ZrGaH3 (Cmcm)

The starting structure is that of ZrCoH3 (Cmcm), with Co replaced by Ga.

How was it computed?
The geometry is from PBEsol (VASP, 520 eV cutoff) under symmetry constraints. Values from the machine-learned potential SevenNet-0 follow a separate relaxation.

Computing times, on virtual CPUs of a shared server
Method | k-points | One run
PBEsol (VASP) | 9×9×6 | 3.6 min on 1 CPU
SevenNet-0 | n/a | under 1 s on 1 CPU
One run is the wall time to compute the 10-atom cell from scratch, at fixed geometry with those k-points, plus any analysis of its bands, orbitals and charges, which differs between methods.

The density of states is a broadened average over interpolated bands, and can be 20% or more from the value at the Fermi level itself. A review of the runs doubts the density of states, as the cell's symmetry or starting geometry may have kept it from a lower structure.

Where are the atoms?
{"space_group": "Cmcm (No. 63)", "abc_angstrom": [3.511, 10.663, 5.419], "angles": [90, 90, 90], "sites": [["H", "4c", 0, 0.4182, 0.25], ["H", "8f", 0, 0.6853, 0.0753], ["Ga", "4c", 0, 0.042, 0.75], ["Zr", "4c", 0, 0.2292, 0.25]]}

What does the calculation predict?
Property | Method and value
Formation energy (eV/atom) | PBEsol gives −0.316, SevenNet-0 gives −0.198
Volume per atom (Å³) | PBEsol gives 10.14, SevenNet-0 gives 10.23
Density of states at E_F (states/eV per atom) | PBEsol gives 0.23

It has no band gap in PBEsol, and the states at the Fermi level are mainly Zr d.

What is known of its stability?
At 0 K, SevenNet-0 finds it unstable, with imaginary vibration at the zone centre (down to 228i cm⁻¹).